Relaxed structures: InGaN2

In InGaN2, every In atom was replaced by Al or Sb. Each began in the structure of InGaN2, and the atoms and the lattice relaxed within its symmetry.

AlGaN2 (P-4m2), relaxed in LDA (VASP):
{"group": "P-4m2", "cell": {"a": 3.12, "c": 4.391}, "sites": [["Al", "1c", 0.5, 0.5, 0.5], ["Ga", "1a", 0, 0, 0], ["N", "2g", 0, 0.5, 0.2598]]}

SbGaN2 (P-4m2), unstable to distortion according to a learned potential, relaxed in LDA (VASP):
{"group": "P-4m2", "cell": {"a": 3.303, "c": 5.191}, "sites": [["Ga", "1a", 0, 0, 0], ["N", "2g", 0, 0.5, 0.1995], ["Sb", "1c", 0.5, 0.5, 0.5]]}
